Relaxed structures: Sr3IrN3

Films of Sr3IrN3 with (0001) faces were cut to different thicknesses. Each has the bulk's composition, and bare surfaces. Indices refer to the conventional cell of the ordered crystal (P63/m). The in-plane lattice was held at the bulk's, and all atoms relaxed.

The (0001) surface of Sr3IrN3 (P63/m), 5.2 Å film, relaxed in r2SCAN:
14
Lattice="7.685 0 0 -3.8425 6.6554 0 0 0 15.6243" pbc="T T F"
Sr 5.347 0.581 6.471
Sr 1.673 1.734 6.471
Sr 4.508 4.34 6.471
N -0.805 2.768 6.6
N 1.847 4.574 6.6
N -1.043 5.968 6.6
Ir 0 4.437 6.76
Ir 3.843 2.218 8.865
N 4.885 0.687 9.025
N 1.995 2.081 9.025
N 4.647 3.887 9.025
Sr -0.665 2.315 9.153
Sr 2.17 4.921 9.153
Sr -1.505 6.074 9.153

The (0001) surface of Sr3IrN3 (P63/m), 5.2 Å film, relaxed in PBEsol:
14
Lattice="7.6124 0 0 -3.8062 6.5925 0 0 0 15.6243" pbc="T T F"
Sr 5.29 0.577 6.482
Sr 1.661 1.723 6.482
Sr 4.468 4.293 6.482
N -0.808 2.732 6.611
N 1.845 4.527 6.611
N -1.036 5.927 6.611
Ir 0 4.395 6.784
Ir 3.806 2.198 8.84
N 4.842 0.666 9.013
N 1.962 2.066 9.013
N 4.615 3.861 9.013
Sr -0.661 2.299 9.142
Sr 2.146 4.87 9.142
Sr -1.484 6.016 9.142

The (0001) surface of Sr3IrN3 (P63/m), 5.2 Å film, relaxed in r2SCAN+D3(BJ):
14
Lattice="7.6457 0 0 -3.8228 6.6214 0 0 0 15.6243" pbc="T T F"
Sr 5.322 0.582 6.467
Sr 1.666 1.721 6.467
Sr 4.48 4.318 6.467
N -0.802 2.745 6.599
N 1.846 4.554 6.599
N -1.044 5.943 6.599
Ir 0 4.414 6.76
Ir 3.823 2.207 8.864
N 4.867 0.678 9.025
N 1.976 2.067 9.025
N 4.625 3.876 9.025
Sr -0.657 2.303 9.158
Sr 2.157 4.9 9.158
Sr -1.499 6.039 9.158

The (0001) surface of Sr3IrN3 (P63/m), 7.9 Å film, relaxed in r2SCAN:
21
Lattice="7.685 0 0 -3.8425 6.6554 0 0 0 18.2485" pbc="T T F"
Sr 5.346 0.6 6.528
Sr 1.689 1.726 6.528
N -0.833 2.784 6.529
Sr 4.493 4.33 6.528
N 1.848 4.542 6.529
N -1.015 5.985 6.529
Ir 0 4.437 6.596
N 4.992 0.708 9.124
N 1.959 1.978 9.124
Ir 3.843 2.218 9.124
Sr -0.669 2.414 9.124
N 4.576 3.969 9.124
Sr 2.086 4.869 9.124
Sr -1.417 6.028 9.124
Sr 5.346 0.6 11.72
Sr 1.689 1.726 11.72
N -0.833 2.784 11.72
Sr 4.493 4.33 11.72
Ir 0 4.437 11.652
N 1.848 4.542 11.72
N -1.015 5.985 11.72

The (0001) surface of Sr3IrN3 (P63/m), 7.9 Å film, relaxed in PBEsol:
21
Lattice="7.6124 0 0 -3.8062 6.5925 0 0 0 18.2485" pbc="T T F"
N -0.832 2.747 6.548
N 1.844 4.499 6.548
N -1.012 5.94 6.548
Sr 5.293 0.598 6.555
Sr 1.678 1.71 6.555
Sr 4.448 4.285 6.555
Ir 0 4.395 6.621
N 4.942 0.683 9.124
N 1.927 1.971 9.124
Ir 3.806 2.198 9.124
Sr -0.663 2.392 9.124
N 4.55 3.938 9.124
Sr 2.066 4.822 9.124
Sr -1.403 5.97 9.124
Ir 0 4.395 11.628
Sr 5.293 0.598 11.693
Sr 1.678 1.71 11.693
N -0.832 2.747 11.7
Sr 4.448 4.285 11.693
N 1.844 4.499 11.7
N -1.012 5.94 11.7

The (0001) surface of Sr3IrN3 (P63/m), 7.9 Å film, relaxed in r2SCAN+D3(BJ):
21
Lattice="7.6457 0 0 -3.8228 6.6214 0 0 0 18.2485" pbc="T T F"
Sr 5.321 0.598 6.529
Sr 1.68 1.714 6.529
N -0.834 2.762 6.526
Sr 4.467 4.309 6.529
N 1.848 4.519 6.526
N -1.014 5.962 6.526
Ir 0 4.414 6.596
N 4.97 0.697 9.124
N 1.942 1.969 9.124
Ir 3.823 2.207 9.124
Sr -0.66 2.403 9.124
N 4.557 3.956 9.124
Sr 2.072 4.848 9.124
Sr -1.411 5.992 9.124
Sr 5.321 0.598 11.72
Sr 1.68 1.714 11.72
N -0.834 2.762 11.723
Sr 4.467 4.309 11.72
Ir 0 4.414 11.652
N 1.848 4.519 11.723
N -1.014 5.962 11.723

The (0001) surface of Sr3IrN3 (P63/m), 10.5 Å film, relaxed in r2SCAN:
28
Lattice="7.685 0 0 -3.8425 6.6554 0 0 0 20.8728" pbc="T T F"
Sr 5.35 0.599 6.493
Sr 1.686 1.723 6.493
N -0.828 2.781 6.529
Sr 4.492 4.334 6.493
N 1.848 4.548 6.529
N -1.02 5.982 6.529
Ir 0 4.437 6.639
Ir 3.843 2.218 9.026
N 4.981 0.71 9.072
N 1.967 1.987 9.072
Sr -0.654 2.415 9.142
N 4.58 3.959 9.072
Sr 2.078 4.882 9.142
Sr -1.424 6.014 9.142
Sr 5.267 0.641 11.731
Sr 1.764 1.774 11.731
Sr 4.496 4.241 11.731
N -0.738 2.697 11.801
Ir 0 4.437 11.847
N 1.876 4.668 11.801
N -1.138 5.946 11.801
Ir 3.843 2.218 14.234
N 4.862 0.674 14.344
N 1.995 2.108 14.344
N 4.671 3.874 14.344
Sr -0.649 2.322 14.38
Sr 2.157 4.932 14.38
Sr -1.507 6.057 14.38

The (0001) surface of Sr3IrN3 (P63/m), 10.5 Å film, relaxed in PBEsol:
28
Lattice="7.6124 0 0 -3.8062 6.5925 0 0 0 20.8728" pbc="T T F"
Sr 5.297 0.595 6.536
Sr 1.673 1.707 6.536
Sr 4.449 4.29 6.536
N -0.832 2.747 6.561
N 1.844 4.499 6.561
N -1.012 5.94 6.561
Ir 0 4.395 6.674
Ir 3.806 2.198 9.034
N 4.925 0.682 9.083
N 1.934 1.986 9.083
N 4.559 3.925 9.083
Sr -0.651 2.395 9.153
Sr 2.058 4.831 9.153
Sr -1.407 5.959 9.153
Sr 5.213 0.634 11.72
Sr 1.749 1.761 11.72
Sr 4.457 4.198 11.72
N -0.753 2.668 11.789
Ir 0 4.395 11.839
N 1.872 4.606 11.789
N -1.119 5.911 11.789
Ir 3.806 2.198 14.199
N 4.818 0.653 14.312
N 1.963 2.094 14.312
Sr -0.642 2.302 14.337
N 4.638 3.846 14.312
Sr 2.133 4.885 14.337
Sr -1.491 5.998 14.337

The (0001) surface of Sr3IrN3 (P63/m), 10.5 Å film, relaxed in r2SCAN+D3(BJ):
28
Lattice="7.6457 0 0 -3.8228 6.6214 0 0 0 20.8728" pbc="T T F"
Sr 5.324 0.597 6.501
Sr 1.678 1.712 6.501
N -0.827 2.759 6.533
Sr 4.466 4.312 6.501
N 1.847 4.526 6.533
N -1.02 5.958 6.533
Ir 0 4.414 6.642
Ir 3.823 2.207 9.032
N 4.959 0.698 9.075
N 1.948 1.978 9.075
Sr -0.647 2.403 9.146
N 4.562 3.946 9.075
Sr 2.065 4.859 9.146
Sr -1.418 5.98 9.146
Sr 5.241 0.641 11.727
Sr 1.757 1.762 11.727
Sr 4.47 4.218 11.727
N -0.739 2.676 11.797
Ir 0 4.414 11.841
N 1.875 4.643 11.797
N -1.136 5.924 11.797
Ir 3.823 2.207 14.23
N 4.843 0.663 14.34
N 1.976 2.096 14.34
N 4.65 3.863 14.34
Sr -0.643 2.309 14.372
Sr 2.145 4.91 14.372
Sr -1.502 6.024 14.372

The (0001) surface of Sr3IrN3 (P63/m), 13.1 Å film, relaxed in r2SCAN:
35
Lattice="7.685 0 0 -3.8425 6.6554 0 0 0 23.4971" pbc="T T F"
Sr 5.352 0.599 6.49
Sr 1.685 1.721 6.49
N -0.835 2.786 6.51
Sr 4.49 4.336 6.49
N 1.848 4.54 6.51
N -1.013 5.986 6.51
Ir 0 4.437 6.608
N 4.984 0.708 9.075
N 1.963 1.985 9.075
Ir 3.843 2.218 9.07
Sr -0.653 2.41 9.122
N 4.58 3.963 9.075
Sr 2.082 4.885 9.122
Sr -1.429 6.016 9.122
Sr 5.255 0.649 11.749
Sr 1.778 1.78 11.749
N -0.755 2.708 11.749
Sr 4.495 4.226 11.749
Ir 0 4.437 11.749
N 1.874 4.648 11.749
N -1.12 5.955 11.749
N 4.984 0.708 14.422
N 1.963 1.985 14.422
Ir 3.843 2.218 14.427
Sr -0.653 2.41 14.375
N 4.58 3.963 14.422
Sr 2.082 4.885 14.375
Sr -1.429 6.016 14.375
Ir 0 4.437 16.889
Sr 5.352 0.599 17.007
Sr 1.685 1.721 17.007
N -0.835 2.786 16.987
Sr 4.49 4.336 17.007
N 1.848 4.54 16.987
N -1.013 5.986 16.987

The (0001) surface of Sr3IrN3 (P63/m), 13.1 Å film, relaxed in PBEsol:
35
Lattice="7.6124 0 0 -3.8062 6.5925 0 0 0 23.4971" pbc="T T F"
Sr 5.298 0.595 6.542
Sr 1.673 1.707 6.542
Sr 4.448 4.291 6.542
N -0.835 2.748 6.552
N 1.843 4.496 6.552
N -1.009 5.941 6.552
Ir 0 4.395 6.655
N 4.931 0.682 9.096
N 1.931 1.981 9.096
Ir 3.806 2.198 9.084
Sr -0.65 2.39 9.146
N 4.556 3.929 9.096
Sr 2.062 4.835 9.146
Sr -1.412 5.96 9.146
Sr 5.202 0.642 11.749
Sr 1.761 1.767 11.749
N -0.769 2.68 11.749
Sr 4.456 4.184 11.749
Ir 0 4.395 11.749
N 1.87 4.586 11.749
N -1.1 5.919 11.749
N 4.931 0.682 14.401
N 1.931 1.981 14.401
Ir 3.806 2.198 14.413
Sr -0.65 2.39 14.351
N 4.556 3.929 14.401
Sr 2.062 4.835 14.351
Sr -1.412 5.96 14.351
Ir 0 4.395 16.842
N -0.835 2.748 16.945
N 1.843 4.496 16.945
N -1.009 5.941 16.945
Sr 5.298 0.595 16.955
Sr 1.673 1.707 16.955
Sr 4.448 4.291 16.955

The (0001) surface of Sr3IrN3 (P63/m), 13.1 Å film, relaxed in r2SCAN+D3(BJ):
35
Lattice="7.6457 0 0 -3.8228 6.6214 0 0 0 23.4971" pbc="T T F"
Sr 5.327 0.598 6.501
Sr 1.677 1.709 6.501
N -0.833 2.763 6.518
Sr 4.465 4.315 6.501
N 1.847 4.518 6.518
N -1.014 5.962 6.518
Ir 0 4.414 6.617
N 4.963 0.698 9.082
N 1.946 1.975 9.082
Ir 3.823 2.207 9.076
Sr -0.646 2.399 9.131
N 4.56 3.949 9.082
Sr 2.068 4.863 9.131
Sr -1.423 5.981 9.131
Sr 5.23 0.649 11.749
Sr 1.77 1.768 11.749
N -0.754 2.686 11.749
Sr 4.469 4.204 11.749
Ir 0 4.414 11.749
N 1.874 4.625 11.749
N -1.12 5.932 11.749
N 4.963 0.698 14.415
N 1.946 1.975 14.415
Ir 3.823 2.207 14.421
Sr -0.646 2.399 14.366
N 4.56 3.949 14.415
Sr 2.068 4.863 14.366
Sr -1.423 5.981 14.366
Ir 0 4.414 16.88
Sr 5.327 0.598 16.996
Sr 1.677 1.709 16.996
N -0.833 2.763 16.979
Sr 4.465 4.315 16.996
N 1.847 4.518 16.979
N -1.014 5.962 16.979
